VSe4 (P4/mcc)

This crystal was built from NbSe4 (P4/mcc) by replacing Nb by V.

Method
VASP relaxed the cell in r2SCAN, with PBE PAW potentials (V_sv, Se), a 500 eV cutoff, Gaussian smearing of 0.1 eV. A copy was also relaxed with the hybrid HSE06 (VASP), PBEsol (VASP) and the machine-learned potential MACE-MPA-0.

Computing times, on virtual CPUs of a shared Intel Xeon server
Method | k-points | One run
r2SCAN (VASP) | 5×5×5 | not given
r2SCAN (GPAW) | 5×5×5 | 2.8 min on 2 CPUs
PBEsol (VASP) | 5×5×5 | not given
SCAN (VASP) | 5×5×5 | not given
HSEsol (VASP) | 6×6×6 | not given
HSE06 (VASP) | 6×6×6 | not given
MACE-MPA-0 | n/a | under 1 s on 1 CPU
PBEsol+DMFT (w2dynamics) | 6×6×6 | not given
One run is the wall time to compute the 10-atom cell from scratch, at fixed geometry with those k-points, plus any analysis of its bands, orbitals and charges, which differs between methods. HSEsol (VASP) takes its exact exchange from every second k-point along each axis. HSE06 (VASP) takes its exact exchange from every second k-point along each axis. DMFT's k-points and times are for primitive cells, which can have fewer atoms, and one run covers its bands and all the iterations of its loop.

HSE06 tends to make a metal's bands too wide and its moments too large, so a GGA is often nearer to measurement. The density of states is a broadened average over interpolated bands, and can be 20% or more from the value at the Fermi level itself.

Structure
The crystal is tetragonal (P4/mcc). Its primitive cell in extended XYZ format, in Å:
10
Lattice="5.8275 0 0 0 5.8275 0 0 0 6.2853" pbc="T T T"
Se 0.778 1.898 0
Se 5.05 3.929 0
Se 3.929 0.778 0
Se 1.898 5.05 0
Se 0.778 3.929 3.143
Se 5.05 1.898 3.143
Se 3.929 5.05 3.143
Se 1.898 0.778 3.143
V 0 0 1.571
V 0 0 4.714

Properties
Property | r2SCAN | HSE06 | PBEsol | MACE-MPA-0
Formation energy (eV/atom) | −0.410 | −0.391 | −0.439 | −0.383
Volume per atom (Å³) | 21.34 | 20.56 | 20.42 | 21.79
Bulk modulus (GPa) | n/a | n/a | 57 | 33
Density of states at E_F (states/eV per atom) | 0.31 | 0.19 | 0.31 | n/a
Shear modulus (GPa) | n/a | n/a | 35 | 21
Debye temperature from elasticity (K) | n/a | n/a | 291 | 230

It has no band gap in r2SCAN, and the states at the Fermi level are mainly V d and Se p. It has none in HSEsol or HSE06 either. Dynamical mean-field theory (PBEsol+DMFT in w2dynamics; U = 4.9 eV and J = 0.64 eV on V d; a static U of 3 eV on Se p) describes the paramagnet at 600 K. Such results depend on U and J, and some true Mott insulators stay metals. The paramagnet is a Fermi liquid. It has a mass enhancement of 1.4 and no large unscreened d moment.

Stability
At 0 K, PBEsol finds it unstable, with imaginary vibration at the zone centre (down to 78i cm⁻¹).